Relaxed structures: Sb2Se2Te

In Sb2Se2Te, a fraction x of the Te atoms was replaced by S. Every composition used one cell of 15 atoms with 3 of these sites, and the atoms and the lattice relaxed.

Sb2Se2Te (Cm), relaxed in HSE06+D3 (VASP):
{"group": "Cm", "cell": {"a": 7.09, "b": 4.093, "c": 10.146, "beta": 103.48}, "sites": [["Sb", "2a", 0.2889, 0.5, 0.3666], ["Sb", "2a", 0.499, 0.5, 0.9971], ["Se", "2a", 0.1727, 0, 0.5177], ["Se", "2a", 0.3947, 0, 0.1841], ["Te", "2a", 0.1064, 0.5, 0.8196]]}

Sb2Se2Te (Cm), relaxed in rev-vdW-DF2 (VASP):
{"group": "Cm", "cell": {"a": 7.178, "b": 4.145, "c": 9.992, "beta": 103.81}, "sites": [["Sb", "2a", 0.0024, 0, 0.0076], ["Sb", "2a", 0.2098, 0, 0.629], ["Se", "2a", 0.1052, 0.5, 0.8154], ["Se", "2a", 0.3239, 0.5, 0.4709], ["Te", "2a", 0.397, 0, 0.1919]]}

Sb6Se6Te2S (Cm), relaxed in rev-vdW-DF2 (VASP):
{"group": "Cm", "cell": {"a": 7.091, "b": 12.291, "c": 9.983, "beta": 103.57}, "sites": [["S", "2a", 0.0506, 0, 0.155], ["Sb", "2a", 0.181, 0.5, 0.013], ["Sb", "2a", 0.3768, 0.5, 0.6281], ["Sb", "4b", 0.1656, 0.1625, 0.0128], ["Sb", "4b", 0.3766, 0.1665, 0.6297], ["Se", "2a", 0.2784, 0, 0.8178], ["Se", "2a", 0.4892, 0, 0.469], ["Se", "4b", 0.2705, 0.3304, 0.8207], ["Se", "4b", 0.4911, 0.3366, 0.4688], ["Te", "4b", 0.0656, 0.3332, 0.1989]]}

Sb6Se6Te2S (Cm), relaxed in r2SCAN+D3(BJ) (VASP):
{"group": "Cm", "cell": {"a": 7.035, "b": 12.188, "c": 10.115, "beta": 103.27}, "sites": [["S", "2a", 0.0467, 0, 0.1466], ["Sb", "2a", 0.1809, 0.5, 0.0098], ["Sb", "2a", 0.3786, 0.5, 0.63], ["Sb", "4b", 0.164, 0.1631, 0.0087], ["Sb", "4b", 0.3774, 0.1658, 0.6341], ["Se", "2a", 0.278, 0, 0.8165], ["Se", "2a", 0.4923, 0, 0.4775], ["Se", "4b", 0.2705, 0.3301, 0.8214], ["Se", "4b", 0.4942, 0.3371, 0.4773], ["Te", "4b", 0.063, 0.333, 0.1906]]}

Sb6Se6TeS2 (Cm), relaxed in rev-vdW-DF2 (VASP):
{"group": "Cm", "cell": {"a": 7.016, "b": 12.151, "c": 9.892, "beta": 103.57}, "sites": [["S", "4b", 0.3873, 0.3343, 0.1652], ["Sb", "2a", 0.2092, 0, 0.6285], ["Sb", "2a", 0.4956, 0.5, 0.0204], ["Sb", "4b", 0.0122, 0.3295, 0.0198], ["Sb", "4b", 0.2099, 0.3332, 0.6274], ["Se", "2a", 0.1024, 0.5, 0.827], ["Se", "2a", 0.3248, 0.5, 0.464], ["Se", "4b", 0.1104, 0.164, 0.8223], ["Se", "4b", 0.3208, 0.1706, 0.4638], ["Te", "2a", 0.4017, 0, 0.2079]]}

Sb6Se6TeS2 (Cm), relaxed in r2SCAN+D3(BJ) (VASP):
{"group": "Cm", "cell": {"a": 6.964, "b": 12.054, "c": 10.021, "beta": 103.26}, "sites": [["S", "4b", 0.3825, 0.3372, 0.1574], ["Sb", "2a", 0.2068, 0, 0.6335], ["Sb", "2a", 0.4935, 0.5, 0.0193], ["Sb", "4b", 0.0139, 0.332, 0.0154], ["Sb", "4b", 0.2126, 0.3315, 0.6295], ["Se", "2a", 0.1026, 0.5, 0.8324], ["Se", "2a", 0.3301, 0.5, 0.4722], ["Se", "4b", 0.1094, 0.1646, 0.8195], ["Se", "4b", 0.3224, 0.172, 0.4715], ["Te", "2a", 0.4005, 0, 0.2009]]}

Sb2Se2S (Cm), relaxed in HSE06+D3 (VASP):
{"group": "Cm", "cell": {"a": 6.863, "b": 3.962, "c": 9.917, "beta": 103.36}, "sites": [["S", "2a", 0.1119, 0.5, 0.8363], ["Sb", "2a", 0.2899, 0.5, 0.3694], ["Sb", "2a", 0.4923, 0.5, 0.9774], ["Se", "2a", 0.1769, 0, 0.53], ["Se", "2a", 0.3907, 0, 0.1721]]}

Sb2Se2S (Cm), relaxed in rev-vdW-DF2 (VASP):
{"group": "Cm", "cell": {"a": 6.944, "b": 4.01, "c": 9.674, "beta": 103.8}, "sites": [["S", "2a", 0.3926, 0, 0.1787], ["Sb", "2a", 0.0097, 0, 0.0296], ["Sb", "2a", 0.208, 0, 0.6235], ["Se", "2a", 0.1095, 0.5, 0.8285], ["Se", "2a", 0.3184, 0.5, 0.4545]]}
